Computed properties of ZnBr3 (C2)

ZnBr3 was modelled from CdI3 (C2) by replacing I by Br, then replacing Cd by Zn.

We optimised the atoms and lattice with plane-wave PBEsol in VASP, keeping the symmetry. We then ran the hybrid HSE06 (VASP) on the result. For comparison we relaxed it with the machine-learned potential PET-OMat-S and r2SCAN (VASP).

Computing times, on virtual CPUs of a shared Intel Xeon server
Method | k-points | One run
PBEsol (VASP) | 5×5×4 | not given
r2SCAN (VASP) | 5×5×4 | not given
TASK (GPAW) | 5×5×4 | 9.5 min on 2 CPUs
RS-DDH (VASP) | 3×3×2 | not given
HSE06 (VASP) | 3×3×2 | not given
PET-OMat-S | n/a | under 1 s on 1 CPU
One run is the wall time to compute the 8-atom cell from scratch, at fixed geometry with those k-points, plus any analysis of its bands, orbitals and charges, which differs between methods. One run of RS-DDH (VASP) leaves out the run for its permittivity. Semilocal runs correct the energies, forces and stresses of HSE06 (VASP) for a coarse k-mesh, and a single run's time leaves them out.

The formation energy's elemental references include the Br2 molecule. The HSE06 k-mesh is coarse, which can put its gap about 0.05 eV off.

The crystal is monoclinic (C2). Its primitive cell in fractional coordinates:
a, b, c = 6.533, 6.533, 8.959 Å; α, β, γ = 118.5°, 118.5°, 52.99°
Zn 0.1888 0.1909 0.0832
Zn 0.8091 0.8112 0.9168
Br 0.2471 0.7529 0
Br 0.2765 0.7235 0.5
Br 0.8728 0.3714 0.8342
Br 0.6286 0.1272 0.1658
Br 0.0176 0.4692 0.339
Br 0.5308 0.9824 0.661

Zn has 4 Br at 2.41 Å.

At 0 K, PBEsol finds no imaginary vibration at the zone centre.

Property | Method and value
Band gap (eV) | PBEsol gives 2.29, HSE06 gives 3.50, r2SCAN gives 2.51
Formation energy (eV/atom) | PBEsol gives −0.808, PET-OMat-S gives −0.843
Volume per atom (Å³) | PBEsol gives 32.29, PET-OMat-S gives 38.05, r2SCAN gives 32.64
Mean static permittivity | PBEsol gives 6.2
Bulk modulus (GPa) | PBEsol gives 6, PET-OMat-S gives 4
Harmonic-mean hole mass (m_e) | PBEsol gives 1.81, HSE06 gives 1.77
Long-wavelength refractive index | PBEsol gives 1.96
Shear modulus (GPa) | PBEsol gives 4, PET-OMat-S gives 3
Debye temperature from elasticity (K) | PBEsol gives 107, PET-OMat-S gives 93

In PBEsol the gap is indirect; the valence edge is mainly Br p; the conduction edge is mainly Br p.